Relaxed structures from a DFT study of interstitial W in InN (P63mc)

They can include metastable forms and reference structures, such as a clean host or a free molecule. Learned potentials proposed many of the starting structures, and made any amorphous part.

A periodic cell (In36N36W, charge +4), relaxed in r2SCAN:
73
Lattice="10.6423 0 0 5.3212 9.2165 0 0 0 11.4437" pbc="T T T"
In 3.461 1.977 0.082
W 0.593 0.328 1.495
N 10.567 2.108 1.895
N 7.129 8.081 1.904
N 14.876 8.573 1.939
N 7.105 2.06 2.119
N 5.351 5.098 2.122
N 8.911 5.128 2.146
N 12.472 5.104 2.144
N 10.677 8.218 2.144
N 3.648 2.084 2.237
In 7.128 4.099 2.823
In 10.671 4.103 2.823
In 8.908 7.164 2.823
In 5.396 1.036 2.889
In 3.61 4.124 2.891
In 5.422 7.012 2.95
In 12.266 7.061 2.886
In 8.794 1.163 2.952
In 2.142 1.206 3.381
N 5.34 1.038 5.041
N 3.585 4.08 5.043
N 7.125 4.099 4.971
N 10.699 4.081 4.983
N 8.898 7.201 4.983
N 12.465 7.177 4.975
N 8.906 1.057 5.06
N 5.383 7.16 5.058
N 1.857 1.054 5.409
In 8.895 5.119 5.628
In 7.097 2.084 5.726
In 5.365 5.082 5.725
In 12.473 5.119 5.709
In 10.686 8.217 5.71
In 14.227 8.198 5.675
In 10.641 2.095 5.815
In 7.148 8.142 5.817
In 3.69 2.114 5.921
N 8.852 5.092 7.783
N 14.182 8.169 7.815
N 7.029 2.053 7.864
N 5.31 5.031 7.862
N 12.455 5.124 7.86
N 10.681 8.194 7.86
N 10.608 2.059 8.009
N 7.1 8.129 8.011
N 3.525 2.016 8.056
In 1.733 0.982 8.493
In 8.772 0.987 8.46
In 10.649 4.181 8.478
In 5.256 7.073 8.46
In 8.96 7.106 8.478
In 5.321 0.994 8.635
In 3.538 4.081 8.636
In 7.107 4.084 8.564
In 12.43 7.157 8.557
N 8.722 0.999 10.608
N 10.658 4.222 10.642
N 5.242 7.024 10.608
N 8.996 7.094 10.642
N 7.104 4.082 10.736
N 5.226 1.006 10.793
N 3.501 3.991 10.794
N 12.442 7.163 10.752
In 10.376 2.225 11.027
In 7.127 7.851 11.029
N 1.517 0.86 11.194
In 14.221 8.19 11.261
In 7.017 2.035 11.4
In 5.286 5.03 11.402
In 8.866 5.103 11.429
In 12.444 5.12 11.419
In 10.673 8.186 11.418

A periodic cell (In36N36W, charge +6), relaxed in r2SCAN:
73
Lattice="10.6423 0 0 5.3212 9.2165 0 0 0 11.4437" pbc="T T T"
In 7.194 1.986 0.091
W 10.115 0.28 1.525
N 6.482 8.531 1.889
N 3.502 2.056 2.139
N 5.28 5.12 2.139
N 7.034 2.07 2.243
N 8.833 5.09 2.16
N 12.383 5.12 2.167
N 10.638 8.216 2.156
N 10.386 1.879 2.414
N 14.189 8.459 2.426
In 5.253 1.039 2.861
In 3.52 4.093 2.851
In 7.038 4.124 2.868
In 10.606 4.117 2.881
In 9.04 7.056 2.881
In 12.36 7.157 2.882
In 1.887 1.102 3.031
In 5.293 6.997 3.032
In 8.424 1.254 3.538
N 5.33 1.024 5.008
N 3.553 4.08 4.99
N 7.092 4.076 5.018
N 10.622 4.074 5.031
N 8.859 7.164 4.974
N 12.416 7.178 5.03
N 1.783 1.018 5.125
N 5.324 7.137 5.128
N 8.843 1.023 5.569
In 12.432 5.098 5.645
In 3.594 2.071 5.741
In 5.314 5.046 5.747
In 8.834 5.113 5.708
In 7.127 8.162 5.726
In 10.626 8.217 5.705
In 10.735 2.111 5.845
In 14.177 8.057 5.844
In 6.898 2.154 5.918
N 12.46 5.067 7.792
N 3.638 2.041 7.878
N 5.352 5.008 7.886
N 8.831 5.118 7.857
N 7.148 8.139 7.855
N 10.614 8.204 7.853
N 7.072 2.046 8.037
In 8.861 1 8.092
N 10.704 2.047 8.138
N 14.206 8.094 8.142
In 1.946 0.939 8.459
In 10.64 4.232 8.474
In 5.469 7.026 8.467
In 12.276 7.061 8.473
In 3.552 4.067 8.586
In 8.902 7.135 8.576
In 5.332 0.982 8.667
In 7.124 4.082 8.667
N 1.913 0.978 10.648
In 10.815 2.136 10.611
In 14.186 7.985 10.604
N 10.661 4.186 10.666
N 5.417 7.057 10.662
N 12.341 7.09 10.664
N 5.431 1 10.82
N 7.162 4.004 10.82
N 3.566 4.074 10.75
N 8.917 7.129 10.762
In 7.15 8.151 11.232
N 9.214 0.81 11.32
In 3.618 2.036 11.42
In 5.357 5.046 11.422
In 8.889 5.092 11.442
In 12.452 5.088 11.441
In 10.67 8.175 11.437

A periodic cell (In36N36W, charge +5, atomic moments summing to 0.7 μB), relaxed in r2SCAN:
73
Lattice="10.6423 0 0 5.3212 9.2165 0 0 0 11.4437" pbc="T T T"
In 8.887 5.095 0.004
In 12.451 5.089 0.002
In 10.667 8.174 0.001
In 7.197 1.983 0.096
W 10.108 0.29 1.526
N 6.476 8.536 1.877
N 3.507 2.058 2.141
N 5.282 5.118 2.14
N 7.035 2.071 2.247
N 8.834 5.094 2.163
N 12.385 5.118 2.17
N 10.63 8.211 2.162
N 10.394 1.889 2.414
N 14.186 8.457 2.428
In 3.523 4.094 2.85
In 5.255 1.034 2.86
In 7.042 4.126 2.868
In 10.604 4.123 2.879
In 8.979 7.085 2.864
In 12.357 7.156 2.877
In 1.887 1.1 3.028
In 5.298 7 3.031
In 8.433 1.248 3.533
N 5.334 1.02 5.01
N 3.554 4.078 4.99
N 7.094 4.073 5.019
N 10.623 4.072 5.032
N 8.865 7.16 4.974
N 12.417 7.174 5.029
N 1.784 1.016 5.127
N 5.323 7.135 5.133
N 8.845 1.019 5.57
In 12.433 5.096 5.645
In 3.598 2.068 5.739
In 5.316 5.045 5.744
In 8.838 5.114 5.703
In 7.131 8.157 5.722
In 10.626 8.209 5.7
In 10.737 2.109 5.845
In 14.176 8.053 5.847
In 6.903 2.15 5.917
N 12.461 5.067 7.792
N 3.642 2.043 7.876
N 5.354 5.005 7.883
N 8.831 5.119 7.854
N 7.148 8.141 7.852
N 10.616 8.205 7.852
N 7.073 2.047 8.037
In 8.861 1 8.101
N 10.705 2.047 8.14
N 14.206 8.095 8.149
In 1.948 0.94 8.456
In 10.64 4.231 8.474
In 5.468 7.024 8.463
In 12.276 7.061 8.475
In 3.553 4.068 8.587
In 8.902 7.136 8.576
In 5.333 0.981 8.669
In 7.126 4.084 8.67
N 1.921 0.98 10.64
In 10.82 2.135 10.622
N 5.419 7.048 10.65
In 14.19 7.982 10.611
N 10.659 4.186 10.665
N 12.338 7.091 10.664
N 5.432 1 10.822
N 7.161 4.001 10.822
N 3.564 4.075 10.75
N 8.912 7.132 10.759
In 7.142 8.156 11.232
N 9.208 0.813 11.318
In 3.621 2.036 11.423
In 5.358 5.045 11.425

A periodic cell (In36N36W, charge +6), relaxed in r2SCAN:
73
Lattice="10.6423 0 0 5.3212 9.2165 0 0 0 11.4437" pbc="T T T"
In 5.362 5.108 0.017
W 10.683 4.04 1.683
N 3.569 2.027 2.143
N 7.142 2.031 2.142
N 10.673 2.22 2.118
N 7.053 8.217 2.091
N 14.296 8.221 2.086
N 5.359 5.084 2.18
N 10.677 8.162 2.159
N 9.164 4.972 2.298
N 12.207 4.986 2.285
In 8.815 7.289 2.709
In 12.539 7.284 2.703
In 1.828 1.029 2.833
In 5.356 1.028 2.835
In 8.883 1.032 2.833
In 5.351 7.131 2.842
In 3.582 4.037 2.858
In 7.133 4.038 2.863
In 10.679 5.529 4.139
N 9.014 6.973 4.931
N 12.342 6.973 4.924
N 1.805 0.979 4.97
N 5.36 0.997 4.973
N 8.913 0.977 4.969
N 3.58 4.04 5.005
N 7.137 4.043 5.009
N 5.357 7.109 4.983
In 5.358 5.065 5.648
In 7.123 8.144 5.634
In 14.233 8.142 5.631
In 3.592 1.989 5.67
In 7.13 1.99 5.67
In 10.679 1.961 5.702
N 10.681 4.16 5.74
In 10.68 8.237 5.708
In 8.624 5.085 6.066
In 12.741 5.086 6.065
N 3.592 1.977 7.821
N 7.12 1.98 7.819
N 5.349 5.065 7.804
N 7.122 8.127 7.782
N 14.216 8.124 7.778
N 10.67 8.17 7.833
N 10.678 1.931 7.922
In 10.678 4.018 8.129
N 8.839 5.102 8.258
N 12.514 5.1 8.252
In 1.851 0.946 8.483
In 8.86 0.945 8.481
In 5.347 7.103 8.485
In 5.356 0.987 8.55
In 3.713 3.949 8.589
In 6.99 3.954 8.586
In 8.895 7.273 8.563
In 12.441 7.269 8.562
N 1.869 0.976 10.667
N 5.364 1.001 10.713
N 8.858 0.986 10.665
N 7.071 4.018 10.75
N 5.356 7.109 10.659
N 8.908 7.23 10.745
N 12.446 7.229 10.744
N 3.654 4.011 10.756
In 8.789 5.163 10.829
In 12.582 5.163 10.847
In 10.686 1.849 11.092
N 10.682 4.091 11.192
In 3.606 1.988 11.432
In 7.119 1.996 11.431
In 7.079 8.164 11.367
In 10.677 8.211 11.428
In 14.275 8.17 11.361

A periodic cell (In36N36W, charge +5, atomic moments summing to 0.7 μB), relaxed in r2SCAN:
73
Lattice="10.6423 0 0 5.3212 9.2165 0 0 0 11.4437" pbc="T T T"
N 5.356 0.995 0.015
In 7.182 2.304 0.33
In 10.466 7.976 0.35
N 10.566 2.084 2.046
N 12.341 5.154 2.047
N 5.253 5.167 2.08
N 8.808 5.151 2.066
N 7.021 8.225 2.074
N 14.154 8.21 2.078
N 3.432 2.112 2.188
In 5.239 1.074 2.448
N 7.096 2.123 2.52
N 10.583 8.152 2.54
In 1.666 1.033 2.745
In 3.485 4.178 2.747
In 8.934 0.974 2.826
In 10.569 4.13 2.755
In 12.498 7.119 2.825
In 5.275 7.195 2.796
In 7.024 4.288 2.853
In 8.66 7.126 2.852
N 1.688 1.009 4.925
N 10.578 4.133 4.93
N 3.518 4.187 4.926
N 8.898 0.993 5.002
N 7.046 4.217 5.018
N 5.295 7.19 4.96
N 8.753 7.165 5.015
N 12.461 7.154 5.004
In 10.607 8.075 5.094
In 7.191 2.158 5.151
N 5.289 1.045 5.419
In 3.334 2.177 5.377
In 10.623 2.108 5.629
In 12.354 5.107 5.633
In 8.848 5.145 5.727
In 5.265 5.18 5.693
In 7.024 8.219 5.693
In 14.2 8.188 5.688
W 5.262 1.066 7.354
N 3.675 1.965 7.788
N 10.681 2.096 7.798
N 12.392 5.047 7.798
N 5.292 5.118 7.848
N 7.086 8.215 7.849
N 6.848 1.924 7.92
N 8.836 5.146 7.89
N 14.168 8.201 7.857
N 10.636 8.503 7.971
In 8.98 1.04 8.41
In 12.475 7.041 8.421
In 1.756 1.01 8.534
In 3.552 4.11 8.537
In 5.322 7.167 8.536
In 7.039 4.126 8.565
In 10.602 4.114 8.553
In 8.818 7.205 8.572
In 6.511 0.307 9.835
N 8.622 1.036 10.618
N 12.282 7.359 10.639
N 1.719 1.066 10.671
N 3.486 4.116 10.674
N 7.028 4.119 10.714
N 10.576 4.129 10.693
N 5.285 7.189 10.674
N 8.819 7.212 10.721
In 10.577 2.084 11.339
In 12.352 5.147 11.341
In 3.459 2.096 11.417
In 5.255 5.161 11.373
In 8.805 5.155 11.353
In 7.029 8.23 11.369
In 14.205 8.184 11.392

A periodic cell (In36N36W, charge +4), relaxed in r2SCAN:
73
Lattice="10.6423 0 0 5.3212 9.2165 0 0 0 11.4437" pbc="T T T"
In 10.635 8.117 0.036
N 5.319 1.061 0.196
In 3.243 2.017 0.332
In 7.393 2.009 0.338
N 8.859 5.071 2.046
N 12.402 5.071 2.048
N 10.633 2.012 2.051
N 5.309 5.076 2.089
N 7.07 8.131 2.083
N 14.196 8.128 2.084
N 10.632 8.097 2.267
In 5.312 1.001 2.495
N 3.437 2.043 2.469
N 7.189 2.042 2.47
In 10.63 4.048 2.762
In 3.523 4.168 2.838
In 7.093 4.169 2.837
In 5.313 7.113 2.807
In 8.811 7.095 2.772
In 12.453 7.094 2.772
In 1.638 0.903 2.858
In 8.99 0.898 2.858
N 10.635 4.073 4.94
N 1.675 0.944 4.993
N 8.963 0.939 4.993
N 3.524 4.168 4.996
N 7.102 4.169 4.994
N 5.318 7.135 4.973
N 8.825 7.158 4.962
N 12.45 7.153 4.963
In 7.263 2.104 5.343
In 10.639 8.116 5.332
N 5.317 1.078 5.424
In 3.375 2.106 5.351
In 10.639 2.056 5.71
In 5.313 5.12 5.687
In 8.905 5.127 5.657
In 12.365 5.126 5.664
In 7.063 8.148 5.701
In 14.213 8.144 5.701
W 5.316 1.054 7.469
N 3.575 1.923 7.627
N 7.06 1.931 7.619
N 5.311 5.057 7.849
N 8.901 5.147 7.829
N 12.366 5.146 7.832
N 10.637 2.02 7.87
N 7.083 8.157 7.86
N 14.185 8.155 7.859
N 10.629 8.484 7.934
In 3.48 4.094 8.426
In 7.143 4.09 8.412
In 1.768 0.974 8.517
In 8.86 0.975 8.513
In 10.633 4.069 8.533
In 5.313 7.115 8.534
In 8.838 7.182 8.554
In 12.43 7.181 8.557
In 5.324 2.201 9.874
N 3.589 3.895 10.649
N 7.027 3.881 10.638
N 1.772 0.959 10.683
N 8.858 0.954 10.68
N 10.63 4.048 10.679
N 5.317 7.088 10.682
N 8.882 7.135 10.695
N 12.389 7.137 10.698
In 10.636 1.998 11.334
In 8.852 5.065 11.333
In 12.411 5.067 11.334
In 5.313 5.073 11.387
In 7.075 8.124 11.373
In 14.2 8.12 11.373

A periodic cell (In70N70W, charge +5, atomic moments summing to 0.7 μB), relaxed in r2SCAN:
141
Lattice="10.6423 6.1444 -5.7219 3.5474 12.2887 5.7219 12.4161 -3.0722 5.7219" pbc="T T T"
N 8.852 5.109 -3.556
N 12.4 5.106 -3.571
N 10.612 8.213 -3.569
In 7.128 4.028 -2.867
In 10.632 4.069 -2.89
In 8.892 7.136 -2.875
In 12.366 7.141 -2.945
N 12.329 7.136 -0.755
N 17.813 4.041 -0.721
N 7.081 4.127 -0.7
N 10.636 4.095 -0.719
N 14.132 4.063 -0.731
N 8.835 7.17 -0.717
N 10.597 10.243 -0.708
N 14.173 10.345 -0.743
N 1.79 1.051 -0.608
N 12.392 13.315 -0.64
In 15.975 4.906 -0.327
N 15.945 7.183 -0.313
In 13.941 8.341 -0.29
In 17.946 8.307 -0.269
In 19.566 5.096 -0.06
In 5.321 5.172 -0.055
In 14.181 2.007 -0.02
In 3.552 2.088 0.017
In 7.124 2.07 -0.019
In 10.649 2.053 -0.033
In 8.879 5.12 -0.03
In 12.386 5.108 -0.027
In 10.582 8.202 -0.013
In 8.834 11.274 -0.005
In 12.357 11.293 0.02
In 15.961 11.289 0.015
In 14.185 14.332 0.005
In 7.128 8.174 0.054
W 15.888 7.211 1.614
N 17.74 1.938 2.103
N 10.678 2.071 2.139
N 14.239 2.104 2.148
N 1.777 5.149 2.139
N 8.896 5.147 2.132
N 12.45 5.137 2.134
N 19.506 5.13 2.125
N 5.342 5.185 2.102
N 14.318 8.111 2.063
N 17.508 8.054 2.147
N 10.676 8.197 2.147
N 21.381 8.261 2.086
N 19.478 11.202 2.147
N 3.536 2.086 2.248
N 7.126 2.067 2.216
N 15.976 5.397 2.157
N 7.108 8.206 2.187
N 12.426 11.213 2.176
N 15.97 11.22 2.168
N 8.857 11.251 2.154
N 10.63 14.282 2.196
N 14.185 14.305 2.173
N 17.739 14.295 2.174
N 5.337 -1.048 2.28
In 5.328 1.036 2.617
In 17.867 3.895 2.721
In 19.777 7.156 2.742
In 8.937 1.003 2.778
In 12.446 1.043 2.815
In 10.649 4.111 2.819
In 3.57 4.19 2.792
In 7.109 4.164 2.779
In 23.114 7.169 2.849
In 19.508 13.278 2.839
In 17.686 16.34 2.796
In 15.948 0.998 2.862
In 14.164 4.114 2.872
In 12.389 7.14 2.859
In 5.353 7.181 2.926
In 8.895 7.174 2.86
In 7.134 10.23 2.947
In 10.633 10.235 2.868
In 14.203 10.266 2.876
In 17.717 10.256 2.905
In 21.294 10.285 2.861
In 8.858 13.288 2.909
In 12.422 13.283 2.863
In 15.956 13.298 2.854
In 17.323 6.403 3.962
N 17.663 4.277 4.903
N 19.333 7.149 4.917
N 10.667 -2.072 5.01
N 8.948 0.996 4.988
N 12.446 1.014 4.979
N 15.978 1.057 5.029
N 10.639 4.121 4.984
N 14.169 4.098 5.011
N 7.087 4.164 4.974
N 8.888 7.179 5.019
N 12.453 7.176 4.994
N 10.647 10.236 5.038
N 14.209 10.212 5.01
N 21.262 10.226 5.019
N 17.741 10.256 5.041
N 12.421 13.308 5.036
N 15.96 13.301 5.019
N 19.503 13.299 5.004
N 23.086 13.27 5.015
N 5.334 7.17 5.069
N 3.55 10.232 5.064
N 7.12 10.233 5.1
N 8.874 13.311 5.113
N 16.044 7.132 5.404
In 10.729 2.087 5.635
In 21.308 14.244 5.65
In 12.405 -1.014 5.709
In 14.18 2.042 5.698
In 12.396 5.136 5.711
In 8.892 5.154 5.703
In 7.113 8.179 5.738
In 10.666 8.187 5.705
In 14.207 8.186 5.722
In 5.32 11.261 5.701
In 12.431 11.253 5.692
In 15.953 11.276 5.729
In 19.523 11.277 5.742
In 24.836 14.319 5.719
In 8.891 11.243 5.753
In 23.036 11.245 5.753
In 15.807 5.017 5.989
In 17.76 8.379 6.016
N 12.422 5.122 7.867
N 10.647 8.142 7.873
N 14.202 8.189 7.886
N 12.452 11.249 7.864
N 15.993 11.275 7.889
N 19.519 11.251 7.91
N 15.949 5.082 8.075
N 17.77 8.222 8.104
In 10.714 10.184 8.512
In 12.444 7.158 8.572
In 15.95 7.172 8.628
In 14.227 10.228 8.564
In 14.133 4.081 8.663
In 17.747 10.3 8.683

A periodic cell (In70N70W, charge +4), relaxed in r2SCAN:
141
Lattice="10.6423 6.1444 -5.7219 3.5474 12.2887 5.7219 12.4161 -3.0722 5.7219" pbc="T T T"
N 8.848 5.129 -3.565
N 12.393 5.106 -3.596
N 10.601 8.222 -3.551
In 12.351 7.144 -2.957
In 7.078 4.122 -2.868
In 10.62 4.092 -2.898
In 8.851 7.168 -2.88
N 12.316 7.13 -0.784
N 14.168 10.339 -0.751
N 7.093 4.103 -0.692
N 10.644 4.085 -0.729
N 14.145 4.077 -0.731
N 17.778 4.077 -0.714
N 8.836 7.172 -0.711
N 10.645 10.243 -0.708
N 12.37 13.351 -0.663
N 1.784 1.067 -0.594
N 15.968 7.24 -0.406
In 15.957 5.023 -0.321
In 13.983 8.297 -0.331
In 17.954 8.293 -0.316
In 10.662 2.048 -0.049
In 14.172 2.025 -0.021
In 7.116 2.056 -0.017
In 8.881 5.123 -0.045
In 12.387 5.12 -0.033
In 19.523 5.13 0.013
In 5.325 5.153 -0.033
In 7.093 8.192 0.015
In 10.592 8.2 -0.029
In 8.902 11.267 0.01
In 12.375 11.318 -0.023
In 15.969 11.285 -0.05
In 14.175 14.362 -0.026
In 3.56 2.081 0.051
W 15.959 7.229 1.729
N 14.238 8.108 1.903
N 17.689 8.107 1.904
N 10.687 2.068 2.114
N 14.224 2.115 2.147
N 8.908 5.143 2.123
N 12.432 5.148 2.134
N 5.33 5.159 2.132
N 10.676 8.21 2.145
N 21.246 8.198 2.14
N 15.969 11.228 2.126
N 19.543 11.271 2.122
N 7.125 2.065 2.204
N 17.696 2.123 2.2
N 19.482 5.155 2.169
N 15.957 5.445 2.187
N 7.107 8.218 2.179
N 8.876 11.278 2.18
N 12.389 11.276 2.151
N 10.602 14.347 2.217
N 14.179 14.324 2.155
N 17.724 14.308 2.184
N 5.342 -1.01 2.286
N 3.54 2.079 2.265
In 8.939 1.002 2.746
In 14.148 10.281 2.729
In 17.791 10.283 2.735
In 5.337 1.066 2.791
In 12.445 1.056 2.835
In 10.652 4.099 2.825
In 3.533 4.192 2.787
In 7.114 4.164 2.768
In 8.887 7.178 2.827
In 12.408 7.163 2.836
In 23.041 7.184 2.848
In 15.941 13.299 2.835
In 17.69 16.366 2.788
In 15.957 1.038 2.872
In 14.153 4.134 2.865
In 17.76 4.145 2.893
In 5.338 7.187 2.888
In 19.515 7.171 2.862
In 10.633 10.246 2.866
In 21.295 10.232 2.854
In 8.839 13.317 2.901
In 12.398 13.34 2.85
In 19.5 13.318 2.862
In 7.193 10.211 3.012
In 15.981 8.356 4.177
N 8.971 0.978 4.919
N 14.284 10.05 4.934
N 17.656 10.056 4.944
N 12.452 1.05 4.996
N 15.968 1.038 5.041
N 10.66 4.095 4.993
N 7.119 4.182 4.953
N 14.22 4.151 5.005
N 17.704 4.153 5.028
N 5.319 7.183 5.049
N 8.861 7.186 4.993
N 12.398 7.165 4.999
N 19.526 7.171 5.022
N 3.537 10.248 4.997
N 10.66 10.242 5.041
N 21.253 10.23 5.022
N 12.435 13.287 5.025
N 15.967 13.26 5.007
N 19.488 13.283 5.028
N 10.65 -2.021 5.091
N 8.867 13.319 5.087
N 23.012 13.306 5.131
N 7.147 10.236 5.156
In 12.466 11.232 5.65
In 12.413 -0.977 5.741
In 10.691 2.054 5.692
In 14.201 2.086 5.702
In 12.414 5.115 5.722
In 8.918 5.16 5.669
In 7.093 8.171 5.744
In 10.605 8.191 5.705
In 15.968 11.246 5.739
In 19.483 11.235 5.704
In 5.307 11.259 5.67
In 24.833 14.335 5.698
In 15.958 5.128 5.826
In 8.906 11.28 5.788
In 23.012 11.26 5.777
In 21.247 14.322 5.764
N 15.969 7.274 5.962
In 13.915 8.17 6.087
In 18.016 8.182 6.114
N 12.464 11.243 7.815
N 14.145 2.082 7.864
N 12.404 5.136 7.885
N 10.626 8.178 7.876
N 15.985 11.274 7.892
N 19.497 11.284 7.874
N 15.955 5.068 7.985
N 14.075 8.23 8.168
N 17.847 8.238 8.197
In 15.958 7.173 8.508
In 10.713 10.217 8.533
In 14.161 4.11 8.62
In 12.322 7.128 8.715
In 14.21 10.3 8.671
In 17.753 10.316 8.7

A periodic cell (In70N70W, charge +6), relaxed in r2SCAN:
141
Lattice="10.6423 6.1444 -5.7219 3.5474 12.2887 5.7219 12.4161 -3.0722 5.7219" pbc="T T T"
N 10.64 8.236 -3.589
N 8.846 5.147 -3.454
N 12.45 5.141 -3.51
In 10.651 4.1 -3.146
In 12.423 7.244 -2.955
In 7.022 4.072 -2.938
In 8.853 7.26 -2.941
N 14.236 4.054 -0.758
N 15.981 7.153 -0.752
N 14.192 10.274 -0.754
N 1.767 1.029 -0.694
N 7.037 4.064 -0.742
N 17.749 4.108 -0.713
N 8.854 7.262 -0.727
N 12.429 7.255 -0.741
N 10.629 10.27 -0.715
N 12.441 13.311 -0.621
N 14.184 16.389 -0.612
In 8.689 5.237 -0.352
In 10.641 1.781 -0.292
N 10.641 4.086 -0.302
In 12.602 5.24 -0.312
In 10.645 8.248 -0.067
In 7.02 8.262 -0.089
In 14.267 8.251 -0.102
In 7.065 2.03 -0.037
In 14.205 2.036 0.007
In 3.551 2.054 -0.044
In 5.278 5.135 -0.032
In 15.995 5.125 -0.03
In 19.509 5.146 -0.025
In 17.736 8.168 -0.019
In 12.416 11.25 -0.023
In 8.851 11.28 -0.015
In 15.948 11.261 -0.03
In 14.22 14.315 0
W 10.637 4.031 1.623
N 5.354 -1.012 2.12
N 3.577 2.07 2.129
N 7.123 2.074 2.122
N 10.636 2.217 2.064
N 5.386 5.137 2.136
N 15.891 5.128 2.136
N 19.469 5.154 2.145
N 10.646 8.162 2.126
N 17.742 8.203 2.137
N 6.985 8.256 2.087
N 14.306 8.251 2.071
N 12.414 11.226 2.144
N 15.989 11.261 2.132
N 10.617 14.328 2.141
N 17.801 14.322 2.09
N 14.151 2.082 2.159
N 17.697 2.071 2.164
N 9.107 5.01 2.16
N 12.176 5.009 2.158
N 1.79 5.142 2.158
N 21.286 8.21 2.151
N 8.849 11.251 2.155
N 14.21 14.31 2.23
N 19.467 11.274 2.336
In 8.74 7.393 2.705
In 12.554 7.412 2.725
In 5.333 1.026 2.805
In 8.827 1.022 2.849
In 15.942 1.027 2.844
In 3.571 4.117 2.804
In 17.703 4.112 2.828
In 5.28 7.168 2.848
In 16.011 7.158 2.849
In 19.514 7.204 2.841
In 23.061 7.21 2.837
In 7.044 10.308 2.842
In 10.625 10.272 2.837
In 14.22 10.296 2.84
In 8.836 13.315 2.822
In 12.365 13.283 2.768
In 16.048 13.292 2.786
In 17.805 16.362 2.767
In 12.442 1.029 2.868
In 7.087 4.069 2.864
In 14.193 4.077 2.898
In 17.694 10.205 2.933
In 21.277 10.231 2.897
In 19.536 13.334 2.917
In 10.654 5.681 3.959
N 8.99 7.016 4.883
N 12.302 7.025 4.897
N 10.635 -2.039 5.028
N 15.948 1.028 5.008
N 8.889 1.053 4.985
N 12.398 1.055 5.001
N 7.077 4.077 5.002
N 14.205 4.091 5.034
N 17.716 4.097 4.993
N 5.354 7.162 5.014
N 15.936 7.156 5.008
N 19.483 7.218 5.005
N 7.111 10.214 5.01
N 10.63 10.216 4.994
N 14.166 10.202 5.004
N 8.861 13.309 4.991
N 12.346 13.261 4.958
N 16.035 13.257 4.973
N 17.721 10.225 5.074
N 21.275 10.248 5.051
N 19.513 13.325 5.06
N 23.057 13.338 5.09
N 10.645 4.189 5.383
In 12.408 -1.004 5.683
In 14.19 2.032 5.721
In 10.64 2.068 5.708
In 15.977 5.127 5.736
In 7.129 8.168 5.657
In 14.182 8.162 5.707
In 17.704 8.188 5.742
In 12.395 11.217 5.7
In 15.954 11.207 5.733
In 5.35 11.279 5.692
In 8.872 11.275 5.678
In 19.503 11.265 5.718
In 23.05 11.266 5.693
In 21.274 14.362 5.727
In 24.814 14.37 5.738
In 10.64 8.238 5.769
In 8.695 5.031 5.973
In 12.584 5.043 6
N 15.945 5.136 7.904
N 10.655 8.201 7.897
N 14.162 8.19 7.867
N 17.675 8.214 7.91
N 12.433 11.297 7.859
N 15.918 11.304 7.889
N 19.479 11.276 7.886
N 12.451 5.138 8.086
In 15.929 7.173 8.624
In 14.174 10.238 8.579
In 10.658 10.264 8.573
In 17.709 10.266 8.575
In 14.234 4.075 8.672
In 12.417 7.206 8.66

A periodic cell (In36N36W, charge +4), relaxed in r2SCAN:
73
Lattice="10.6423 0 0 5.3212 9.2165 0 0 0 11.4437" pbc="T T T"
N 5.358 0.989 0.03
In 7.189 2.3 0.333
In 10.47 7.971 0.353
N 10.569 2.085 2.047
N 12.344 5.154 2.05
N 5.257 5.165 2.078
N 8.811 5.15 2.066
N 7.023 8.226 2.071
N 14.157 8.211 2.079
N 3.431 2.114 2.191
In 5.238 1.077 2.451
N 7.099 2.123 2.524
N 10.584 8.154 2.549
In 1.665 1.032 2.747
In 3.485 4.179 2.748
In 8.936 0.975 2.828
In 10.573 4.128 2.755
In 8.661 7.125 2.85
In 12.499 7.119 2.826
In 5.277 7.194 2.795
In 7.026 4.286 2.855
N 1.681 1.009 4.924
N 10.576 4.135 4.931
N 3.514 4.193 4.925
N 8.896 0.994 5.002
N 7.045 4.22 5.019
N 5.294 7.189 4.957
N 8.747 7.164 5.011
N 12.457 7.16 5.002
In 10.602 8.08 5.097
In 7.19 2.161 5.162
N 5.279 1.052 5.406
In 3.324 2.183 5.377
In 10.619 2.109 5.632
In 12.351 5.115 5.636
In 8.848 5.146 5.729
In 5.263 5.181 5.695
In 7.022 8.219 5.694
In 14.201 8.188 5.688
W 5.254 1.067 7.341
N 3.669 1.969 7.781
N 10.677 2.096 7.8
N 12.393 5.055 7.801
N 6.845 1.925 7.896
N 5.294 5.114 7.851
N 8.837 5.145 7.892
N 7.088 8.216 7.851
N 14.178 8.196 7.855
N 10.628 8.5 7.948
In 8.972 1.035 8.411
In 12.469 7.054 8.425
In 1.754 1.011 8.534
In 3.55 4.11 8.537
In 5.324 7.164 8.535
In 7.041 4.121 8.561
In 10.606 4.114 8.555
In 8.822 7.205 8.57
In 6.508 0.312 9.835
N 8.632 1.037 10.627
N 12.283 7.35 10.648
N 1.722 1.063 10.671
N 3.488 4.112 10.673
N 7.031 4.114 10.711
N 10.58 4.126 10.694
N 5.285 7.185 10.674
N 8.821 7.208 10.719
In 10.578 2.08 11.339
In 12.355 5.15 11.342
In 3.462 2.094 11.419
In 5.257 5.157 11.37
In 8.81 5.151 11.353
In 7.031 8.227 11.366
In 14.205 8.182 11.393
